Computed properties of Pd4AgSn (C2/m)

The starting structure is a calculated one from the Alexandria database (agm005736988).

How was it computed?
Our DFT code relaxed the cell in r2SCAN, with our DFT code's soft PAW datasets, plane waves to 500 eV, Gaussian smearing of 0.1 eV. That geometry also served for the hybrid HSE06 (our DFT code). A copy was also relaxed with PBEsol (our DFT code) and the machine-learned potential PET-OMAD-S.

Computing times, on virtual CPUs of a shared AMD EPYC server
Method | k-points | One run
r2SCAN (our DFT code) | 10×10×7 | 2 min on 1 CPU
r2SCAN (VASP) | 10×10×7 | not given
PBEsol (our DFT code) | 10×10×7 | 86 s on 1 CPU
MS-PBEl (VASP) | 10×10×7 | not given
r2SCAN+D3(BJ) (our DFT code) | 10×10×7 | 77 s on 1 CPU
HSE06 (our DFT code) | 10×10×7 | 2.4 min on 12 CPUs
PET-OMAD-S | n/a | under 1 s on 1 CPU
PBEsol+DMFT (w2dynamics) | 10×10×6 | not given
One run is the wall time to compute the 6-atom cell from scratch, at fixed geometry with those k-points, plus any analysis of its bands, orbitals and charges, which differs between methods. DMFT's k-points and times are for primitive cells, which can have fewer atoms, and one run covers its bands and all the iterations of its loop.

HSE06 tends to make a metal's bands too wide and its moments too large, so a GGA is often nearer to measurement. The density of states is a broadened average over interpolated bands, and can be 20% or more from the value at the Fermi level itself.

Where are the atoms?
The crystal is monoclinic (C2/m). Its primitive cell in JSON:
{"lattice_angstrom": [[4.481, -1.9437, -0.0016], [4.481, 1.9437, -0.0016], [-1.8169, 0.0, 5.5249]], "species": ["Pd", "Pd", "Pd", "Pd", "Ag", "Sn"], "fractional": [[0.3333, 0.3333, 0.1693], [0.6667, 0.6667, 0.8307], [0.3367, 0.3367, 0.6654], [0.6633, 0.6633, 0.3346], [0.0, 0.0, 0.0], [0.0, 0.0, 0.5]]}

What does the calculation predict?
Property | r2SCAN | HSE06 | PBEsol | PET-OMAD-S
Formation energy (eV/atom) | −0.316 | n/a | −0.327 | −0.323
Volume per atom (Å³) | 16.04 | n/a | 15.64 | 15.62
Bulk modulus (GPa) | n/a | n/a | 171 | 161
Density of states at E_F (states/eV per atom) | 0.38 | 0.29 | 0.42 | n/a
Shear modulus (GPa) | n/a | n/a | 46 | 46
Debye temperature from elasticity (K) | n/a | n/a | 268 | 268
Highest phonon at Γ (cm⁻¹) | n/a | n/a | 208 | 203

It has no band gap in r2SCAN. It has none in HSE06 either. Dynamical mean-field theory (PBEsol+DMFT in w2dynamics; U = 5.1 eV and J = 0.7 eV on Pd d) describes the paramagnet at 600 K. Such results depend on U and J. The paramagnet is a Fermi liquid. It has a mass enhancement of 1.0 and no large unscreened d moment.

What is known of its stability?
At 0 K, PBEsol finds no imaginary vibration at the zone centre.